Relaxed structures: CeCu2Ge2

Films of CeCu2Ge2 with (100) faces were cut to different thicknesses. Each has the bulk's composition, and bare surfaces. Indices refer to the conventional cell of the ordered crystal (I4/mmm). The in-plane lattice was held at the bulk's, and all atoms relaxed.

CeCu2Ge2 (I4/mmm), spin-polarized, relaxed in PBEsol (GPAW):
{"group": "I4/mmm", "cell": {"a": 4.11, "c": 10.026}, "sites": [["Ce", "2a", 0, 0, 0], ["Cu", "4d", 0, 0.5, 0.25], ["Ge", "4e", 0, 0, 0.3772]]}

The (100) surface of CeCu2Ge2 (I4/mmm), 4.1 Å film, spin-polarized, relaxed in PBEsol (GPAW):
10
Lattice="10.0263 0 0 0 4.1104 0 0 0 15.0552" pbc="T T F"
Ge 1.326 2.055 6.343
Ge 8.7 2.055 6.343
Cu 2.538 0 6.595
Cu 7.489 0 6.595
Ce 5.013 2.055 6.839
Ce 0 0 8.217
Cu 2.476 2.055 8.46
Cu 7.551 2.055 8.46
Ge 3.687 0 8.712
Ge 6.339 0 8.712

The (100) surface of CeCu2Ge2 (I4/mmm), 6.2 Å film, spin-polarized, relaxed in PBEsol (GPAW):
15
Lattice="10.0263 0 0 0 4.1104 0 0 0 17.1104" pbc="T T F"
Ge 1.255 2.055 6.359
Ge 8.771 2.055 6.359
Cu 2.428 0 6.599
Cu 7.599 0 6.599
Ce 5.013 2.055 6.61
Ce 0 0 8.555
Ge 3.773 0 8.555
Ge 6.253 0 8.555
Cu 2.417 2.055 8.555
Cu 7.609 2.055 8.555
Cu 2.428 0 10.511
Cu 7.599 0 10.511
Ce 5.013 2.055 10.5
Ge 1.255 2.055 10.751
Ge 8.771 2.055 10.751

The (100) surface of CeCu2Ge2 (I4/mmm), 8.2 Å film, spin-polarized, relaxed in PBEsol (GPAW):
20
Lattice="10.0263 0 0 0 4.1104 0 0 0 19.1656" pbc="T T F"
Ge 1.28 2.055 6.343
Ge 8.746 2.055 6.343
Cu 2.451 0 6.609
Cu 7.575 0 6.609
Ce 5.013 2.055 6.598
Ce 0 0 8.503
Cu 2.471 2.055 8.519
Cu 7.555 2.055 8.519
Ge 3.78 0 8.572
Ge 6.246 0 8.572
Cu 2.542 0 10.646
Cu 7.484 0 10.646
Ge 1.233 2.055 10.594
Ge 8.793 2.055 10.594
Ce 5.013 2.055 10.663
Ce 0 0 12.567
Cu 2.562 2.055 12.557
Cu 7.464 2.055 12.557
Ge 3.733 0 12.822
Ge 6.294 0 12.822
